Magnetic moments of ZrFe4Sb2 (P42/mnm)

The starting structure is that of ZrNi4As2 (P42/mnm), with Ni replaced by Fe, and As replaced by Sb.

VASP relaxed the atoms and the lattice in PBE, with PBE PAW potentials (Fe_pv, Zr_sv, Sb), a 520 eV cutoff, Gaussian smearing of 0.1 eV and 4×4×6 k-points along the computed cell's own vectors. The spins are collinear and spin–orbit coupling is left out, so no moment has an orbital part. An atom's moment is the part within a sphere round it, so the atoms' moments needn't add up to the cell's. In a test, such moments on V to Ni lay typically 0.2 to 0.4 μB from measured ordered moments. In a test, a search of spin orders like the one below ended with antiparallel spins for three in four known antiferromagnets, and with parallel ones for seven in eight ferromagnets.

Computing times, on virtual CPUs of a shared Intel Xeon server
Method | k-points | Work | Runs | Total CPU time
PBE (VASP) | 4×4×6 | 1 cell of 14 atoms, relaxed | 7 | 7.3 h
A total includes any relaxation, mostly from another method's geometry, and further runs for band edges, spin states, other properties or references, whose cells and meshes can differ.

The PBE formation energy is against the pure elements, each relaxed by the same method, and has no fitted corrections. In a test on known compounds, such values lay typically 0.05 eV per atom from measured enthalpies, and over 0.18 in one case of ten. It doesn't show whether the crystal is stable against other compounds.

The crystal is tetragonal, P42/mnm (No. 136), with a = 7.247 Å, c = 4.268 Å. These and the sites are of the conventional cell, and the computed one has 14 atoms.

Element | Site | Position | Spin moment in PBE (μB)
Fe | 8i | 0.1081, 0.3772, 0 | 2.12
Zr | 2b | 0, 0, 1/2 | −0.17
Sb | 4g | 0.2112, 0.7888, 0 | −0.02

Net spin moment of the 14-atom cell: PBE gives 16.15 μB
Formation energy: PBE gives −0.096 eV/atom
Volume: PBE gives 16.01 Å³ per atom

In PBE the state given has parallel spins, and no gap or one of under 0.1 eV. Its spins started with sizes of 3 μB on Fe. The crystal was first relaxed from a start with parallel spins, and two other patterns of signs were then tried at that geometry. The first state is the one given. The nearest other had antiparallel spins that cancel, and lay 53 meV per atom of Fe above it. An order that wasn't tried may lie lower. The relaxation kept the symmetry of the atoms and their starting spins. Any distortions of under 0.02 Å were then averaged out.